Computed properties of La3AuGa2 (P4/mmm)

La3AuGa2 was built from La3AuZn2 (P4/mmm) by replacing Zn by Ga.

Structure relaxed by r2SCAN in our DFT code. Relaxed separately: the hybrid HSE06 (our DFT code).

Computing times, on virtual CPUs of a shared Intel Xeon server
Method | k-points | One run
r2SCAN (our DFT code) | 9×9×3 | 48 s on 1 CPU
r2SCAN+D3(BJ)-ATM (our DFT code) | 9×9×3 | 36 s on 1 CPU
HSE06 (our DFT code) | 7×7×3 | 1.9 min on 2 CPUs
HSE12 (our DFT code) | 7×7×3 | 1.7 min on 2 CPUs
One run is the wall time to compute the 6-atom cell from scratch, at fixed geometry with those k-points, plus any analysis of its bands, orbitals and charges, which differs between methods.

The plasma energy is the unscreened one, from the bands' slopes on the Fermi surface, which was sampled on a fine grid of its own, and not on the k-mesh. It is not the plasmon's energy, which is shifted by transitions between bands. Among metals that have been measured, Drude fits to optical data mostly come within 10% of such values for simple and noble metals. They are up to about 40% lower for transition metals and their compounds, and lower still for strongly correlated ones. The mean over directions is a root mean square. Spin-orbit coupling can matter with Au: in tests on metals with 5d elements, it lowered the plasma energy by 5% typically and 17% at most. The product ρλ of resistivity and mean free path follows from the Fermi surface alone, which was sampled on a fine grid of its own, and not on the k-mesh. It assumes one mean free path λ for all electrons, and gives neither ρ nor λ by itself. The smaller it is, the less resistivity a thin film's or wire's surfaces add. As a guide to real films it is rough: among metals that have been measured, fits to resistivity against thickness match it for some, and are larger for most, at times tenfold. The mean over directions is a harmonic one. Spin-orbit coupling can matter with Au: in tests on W and Pt, it raised ρλ by 10 to 25%. HSE06 tends to make a metal's bands too wide and its moments too large, so a GGA is often nearer to measurement.

The crystal is tetragonal (P4/mmm). Its primitive cell in fractional coordinates:
a, b, c = 3.699, 3.699, 11.777 Å; α, β, γ = 90°, 90°, 90°
Ga 0.5 0.5 0.1702
Ga 0.5 0.5 0.8298
La 0 0 0
La 0 0 0.3343
La 0 0 0.6657
Au 0.5 0.5 0.5

Property | Method and value
Formation energy (eV/atom) | r2SCAN gives −0.687, HSE06 gives −0.670
Volume per atom (Å³) | r2SCAN gives 26.86, HSE06 gives 26.98
Drude plasma energy (mean over directions), in eV | r2SCAN gives 3.66
Resistivity times mean free path, ρλ (mean over directions), in 10⁻¹⁶ Ω m² | r2SCAN gives 17.2

It has no band gap in r2SCAN. It has none in HSE06 or HSE12 either. VdW-DF2 in the program VASP disagrees on the volume per atom, giving 29.55 Å³. The machine-learned potential PET-OMAD-S has no result, as it relaxes the crystal to another structure.

At 0 K, PBEsol in our DFT code finds an imaginary vibration in a supercell of 192 atoms, which may only come from too few k-points, though HSE06 finds no imaginary vibration at the zone centre.